Relaxed structures: Zr2TiWN4

In Zr2TiWN4, every Ti atom was replaced by Cr, Nb or Hf. Each began in the structure of Zr2TiWN4, and the atoms and the lattice relaxed within its symmetry.

Zr2CrWN4 (C2/m), spin-polarized, relaxed in PBEsol (GPAW):
{"group": "C2/m", "cell": {"a": 9.778, "b": 3.12, "c": 5.583, "beta": 101.81}, "sites": [["Cr", "2a", 0, 0, 0], ["N", "4i", 0.1148, 0.5, 0.886], ["N", "4i", 0.1166, 0, 0.3554], ["W", "2d", 0, 0.5, 0.5], ["Zr", "4i", 0.2419, 0, 0.7456]]}

Zr2NbWN4 (C2/m), unstable to distortion according to a learned potential, relaxed in PBEsol (GPAW):
{"group": "C2/m", "cell": {"a": 10.328, "b": 3.139, "c": 5.45, "beta": 100.22}, "sites": [["N", "4i", 0.1203, 0, 0.3743], ["N", "4i", 0.1217, 0.5, 0.8732], ["Nb", "2a", 0, 0, 0], ["W", "2d", 0, 0.5, 0.5], ["Zr", "4i", 0.2476, 0, 0.7488]]}

Zr2HfWN4 (C2/m), unstable to distortion according to a learned potential, relaxed in PBEsol (GPAW):
{"group": "C2/m", "cell": {"a": 10.38, "b": 3.158, "c": 5.549, "beta": 100.73}, "sites": [["Hf", "2a", 0, 0, 0], ["N", "4i", 0.1222, 0, 0.3673], ["N", "4i", 0.1234, 0.5, 0.8819], ["W", "2d", 0, 0.5, 0.5], ["Zr", "4i", 0.2395, 0, 0.7394]]}

Zr2CrWN4 (C2/m), held on the lattice of Zr2TiWN4, spin-polarized, relaxed in r2SCAN (VASP):
{"group": "C2/m", "cell": {"a": 10.206, "b": 3.135, "c": 5.56, "beta": 101.45}, "sites": [["Cr", "2a", 0, 0, 0], ["N", "4i", 0.1161, 0.5, 0.8881], ["N", "4i", 0.1175, 0, 0.3539], ["W", "2d", 0, 0.5, 0.5], ["Zr", "4i", 0.2401, 0, 0.7425]]}

Zr2CrWN4 (C2/m), held on the lattice of Zr2TiWN4, spin-polarized, relaxed in PBEsol (GPAW):
{"group": "C2/m", "cell": {"a": 10.174, "b": 3.115, "c": 5.447, "beta": 100.72}, "sites": [["Cr", "2a", 0, 0, 0], ["N", "4i", 0.1141, 0.5, 0.8829], ["N", "4i", 0.1158, 0, 0.3572], ["W", "2d", 0, 0.5, 0.5], ["Zr", "4i", 0.244, 0, 0.7464]]}
